Crystal record: BaSrPt2O6 (Amm2)

BaSrPt2O6 was modelled from CaPtO3 (Cmcm) by replacing 50% of the Ca by Ba in an ordered pattern, then replacing Ca by Sr.

How was it computed?
Structure relaxed by r2SCAN in our DFT code. Also run on that structure: the hybrid HSE06 (Quantum ESPRESSO). Relaxed separately: PBEsol (our DFT code).

Computing times, on virtual CPUs of a shared AMD EPYC server
Method | k-points | One run
r2SCAN (our DFT code) | 8×8×3 | 83 s on 1 CPU
PBEsol (our DFT code) | 8×8×3 | 57 s on 1 CPU
r2SCAN (our DFT code, second run) | 8×8×3 | 46 s on 1 CPU
TASK (VASP) | 8×8×3 | not given
HSE06 (Quantum ESPRESSO) | 4×4×2 | not given
DD-r2SCANH (VASP) | 4×4×2 | not given
One run is the wall time to compute the 10-atom cell from scratch, at fixed geometry with those k-points, plus any analysis of its bands, orbitals and charges, which differs between methods. One run of DD-r2SCANH (VASP) leaves out the run for its permittivity.

Spin-orbit coupling is left out of the properties listed below, though the crystal holds Pt.

Where are the atoms?
The crystal is orthorhombic (Amm2). Its primitive cell in POSCAR format:
BaSrPt2O6
1.0
1.6191 -5.2625 0
1.6191 5.2625 0
0 0 7.6876
O Ba Sr Pt
6 1 1 2
Direct
0.0623 0.9377 0.25
0.9292 0.0708 0.75
0.6189 0.3811 0.5499
0.3836 0.6164 0.4672
0.3836 0.6164 0.0328
0.6189 0.3811 0.9501
0.7528 0.2472 0.25
0.2499 0.7501 0.75
0.0003 0.9997 0.9945
0.0003 0.9997 0.5055

Ba has 8 O at 2.58 to 2.70 Å; Sr has 8 O at 2.49 to 2.62 Å; Pt has 6 O at 2.02 to 2.07 Å.

What is known of its stability?
At 0 K, r2SCAN finds no imaginary vibration at the zone centre.

What does the calculation predict?
Property | Method and value
Band gap (eV) | r2SCAN gives 1.22, HSE06 gives 2.53, PBEsol gives 0.80
Formation energy (eV/atom) | r2SCAN gives −1.656, PBEsol gives −1.557
Volume per atom (Å³) | r2SCAN gives 13.10, PBEsol gives 12.87
Bulk modulus (GPa) | PBEsol gives 156
Harmonic-mean electron mass (m_e) | PBEsol gives 1.525
Harmonic-mean hole mass (m_e) | r2SCAN gives 1.87, PBEsol gives 1.66

In r2SCAN the gap is nearly direct; the valence edge is mainly O p and Pt d; the conduction edge is mainly Pt d and O p.